Relaxed structures: WMo3S4Se4

The amount of As in WMo3S4Se4 was varied, by putting it in place of one S atom (site 2 of 4) in cells of 48 and 12 atoms. In each cell the atoms and the lattice relaxed.

WMo3S4Se4 (P3m1), relaxed in PBE+D3(BJ) (VASP):
{"group": "P3m1", "cell": {"a": 3.212, "c": 24.814}, "sites": [["Mo", "1b", "1/3", "2/3", 0.6259], ["Mo", "1c", "2/3", "1/3", 0.3764], ["Mo", "1c", "2/3", "1/3", 0.8763], ["S", "1b", "1/3", "2/3", 0.938], ["S", "1c", "2/3", "1/3", 0.1885], ["S", "1c", "2/3", "1/3", 0.5635], ["S", "1c", "2/3", "1/3", 0.688], ["Se", "1b", "1/3", "2/3", 0.3078], ["Se", "1b", "1/3", "2/3", 0.4448], ["Se", "1b", "1/3", "2/3", 0.8073], ["Se", "1c", "2/3", "1/3", 0.0569], ["W", "1b", "1/3", "2/3", 0.1264]]}

As substituting for S (site 2 of 4) in WMo3S4Se4 (P3m1), 6.25% As, relaxed in PBE+D3(BJ) (VASP):
{"group": "P3m1", "cell": {"a": 6.442, "c": 24.638}, "sites": [["As", "1a", 0, 0, 0.9459], ["Mo", "1a", 0, 0, 0.6263], ["Mo", "1c", "2/3", "1/3", 0.3752], ["Mo", "1c", "2/3", "1/3", 0.8784], ["Mo", "3d", 0.1667, 0.3333, 0.3752], ["Mo", "3d", 0.1683, 0.3367, 0.878], ["Mo", "3d", 0.5, 0, 0.6262], ["S", "1c", "2/3", "1/3", 0.1874], ["S", "1c", "2/3", "1/3", 0.5637], ["S", "1c", "2/3", "1/3", 0.6888], ["S", "3d", 0.0005, 0.5002, 0.9393], ["S", "3d", 0.1666, 0.3333, 0.6889], ["S", "3d", 0.1666, 0.3333, 0.5637], ["S", "3d", 0.1668, 0.3336, 0.1875], ["Se", "1a", 0, 0, 0.3064], ["Se", "1a", 0, 0, 0.444], ["Se", "1a", 0, 0, 0.81], ["Se", "1c", "2/3", "1/3", 0.0552], ["Se", "3d", 0, 0.5, 0.444], ["Se", "3d", 0.1662, 0.3323, 0.0553], ["Se", "3d", 0.5, 0, 0.3064], ["Se", "3d", 0.5013, 0.0026, 0.8083], ["W", "1a", 0, 0, 0.1252], ["W", "3d", 0.0001, 0.5001, 0.125]]}

As substituting for S (site 2 of 4) in WMo3S4Se4 (P3m1), 25% As, spin-polarized, relaxed in PBE+D3(BJ) (VASP):
12
Lattice="3.2106 0 0 -1.6053 2.7805 0 0 0 24.9063" pbc="T T T"
Se 1.605 0.927 1.44
W 0 1.854 3.167
S 1.605 0.927 4.709
Se 0 1.854 7.655
Mo 1.605 0.927 9.355
Se 0 1.854 11.054
S 1.605 0.927 14.001
Mo 0 1.854 15.546
S 1.605 0.927 17.092
Se 0 1.854 20.071
Mo 1.605 0.927 21.781
As 0 1.854 23.566
